Relaxed structures: TaC

Films of TaC with (110) faces were cut to different thicknesses. Each has the bulk's composition, and bare surfaces. The in-plane lattice was held at the bulk's, and all atoms relaxed.

The (110) surface of TaC (Fm-3m), 6.3 Å film, relaxed in PBEsol (GPAW):
8
Lattice="3.142 0 0 0 4.4435 0 0 0 17.7082" pbc="T T F"
C 1.571 0 6.491
Ta 1.571 2.222 6.678
Ta 0 0 7.987
C 0 2.222 8.048
C 1.571 0 9.66
Ta 1.571 2.222 9.721
Ta 0 0 11.031
C 0 2.222 11.217

The (110) surface of TaC (Fm-3m), 9.4 Å film, relaxed in PBEsol (GPAW):
12
Lattice="3.142 0 0 0 4.4435 0 0 0 20.847" pbc="T T F"
C 1.571 0 6.473
Ta 1.571 2.222 6.672
Ta 0 0 7.972
C 0 2.222 8.052
C 1.571 0 9.64
Ta 1.571 2.222 9.612
Ta 0 0 11.235
C 0 2.222 11.207
C 1.571 0 12.795
Ta 1.571 2.222 12.875
Ta 0 0 14.175
C 0 2.222 14.374

The (110) surface of TaC (Fm-3m), 12.6 Å film, relaxed in PBEsol (GPAW):
16
Lattice="3.142 0 0 0 4.4435 0 0 0 23.9858" pbc="T T F"
C 1.571 0 6.491
Ta 1.571 2.222 6.686
Ta 0 0 7.981
C 0 2.222 8.055
C 1.571 0 9.648
Ta 1.571 2.222 9.651
Ta 0 0 11.209
C 0 2.222 11.207
C 1.571 0 12.779
Ta 1.571 2.222 12.776
Ta 0 0 14.335
C 0 2.222 14.338
C 1.571 0 15.931
Ta 1.571 2.222 16.005
Ta 0 0 17.3
C 0 2.222 17.495

The (110) surface of TaC (Fm-3m), 15.7 Å film, relaxed in PBEsol (GPAW):
20
Lattice="3.142 0 0 0 4.4435 0 0 0 27.1246" pbc="T T F"
C 1.571 0 6.476
Ta 1.571 2.222 6.671
Ta 0 0 7.975
C 0 2.222 8.045
C 1.571 0 9.639
Ta 1.571 2.222 9.621
Ta 0 0 11.228
C 0 2.222 11.196
C 1.571 0 12.768
Ta 1.571 2.222 12.804
Ta 0 0 14.32
C 0 2.222 14.356
C 1.571 0 15.928
Ta 1.571 2.222 15.896
Ta 0 0 17.504
C 0 2.222 17.486
C 1.571 0 19.079
Ta 1.571 2.222 19.149
Ta 0 0 20.453
C 0 2.222 20.649
